Relaxed structures: Al5N2PAs2

A uniaxial stress strained Al5N2PAs2 along [0001]. Positive strain is tensile. Indices refer to the conventional cell of the ordered crystal (R3m). The atoms and the rest of the lattice relaxed, so that the only stress is the imposed one.

Al5N2PAs2 (R3m), -0.8% uniaxial strain along [0001], relaxed in PBE (VASP):
{"group": "R3m", "cell": {"a": 3.648, "c": 45.081}, "sites": [["Al", "3a", 0, 0, 0.2009], ["Al", "3a", 0, 0, 0.4032], ["Al", "3a", 0, 0, 0.587], ["Al", "3a", 0, 0, 0.8145], ["Al", "3a", 0, 0, 0.9975], ["As", "3a", 0, 0, 0.4573], ["As", "3a", 0, 0, 0.641], ["N", "3a", 0, 0, 0.2426], ["N", "3a", 0, 0, 0.8564], ["P", "3a", 0, 0, 0.0497]]}

Al5N2PAs2 (R3m), -1.6% uniaxial strain along [0001], relaxed in PBE (VASP):
{"group": "R3m", "cell": {"a": 3.657, "c": 44.717}, "sites": [["Al", "3a", 0, 0, 0.2008], ["Al", "3a", 0, 0, 0.4031], ["Al", "3a", 0, 0, 0.5869], ["Al", "3a", 0, 0, 0.8143], ["Al", "3a", 0, 0, 0.9974], ["As", "3a", 0, 0, 0.4574], ["As", "3a", 0, 0, 0.6411], ["N", "3a", 0, 0, 0.2427], ["N", "3a", 0, 0, 0.8565], ["P", "3a", 0, 0, 0.0498]]}

Al5N2PAs2 (R3m), -2.4% uniaxial strain along [0001], relaxed in PBE (VASP):
{"group": "R3m", "cell": {"a": 3.665, "c": 44.353}, "sites": [["Al", "3a", 0, 0, 0.2007], ["Al", "3a", 0, 0, 0.403], ["Al", "3a", 0, 0, 0.5869], ["Al", "3a", 0, 0, 0.8142], ["Al", "3a", 0, 0, 0.9973], ["As", "3a", 0, 0, 0.4575], ["As", "3a", 0, 0, 0.6412], ["N", "3a", 0, 0, 0.2428], ["N", "3a", 0, 0, 0.8566], ["P", "3a", 0, 0, 0.0499]]}

Al5N2PAs2 (R3m), -2.4% uniaxial strain along [0001], other dimensions held, relaxed in PBE (VASP):
{"group": "R3m", "cell": {"a": 3.64, "c": 44.353}, "sites": [["Al", "3a", 0, 0, 0.2007], ["Al", "3a", 0, 0, 0.4032], ["Al", "3a", 0, 0, 0.5868], ["Al", "3a", 0, 0, 0.8143], ["Al", "3a", 0, 0, 0.9974], ["As", "3a", 0, 0, 0.4574], ["As", "3a", 0, 0, 0.641], ["N", "3a", 0, 0, 0.2428], ["N", "3a", 0, 0, 0.8567], ["P", "3a", 0, 0, 0.0498]]}
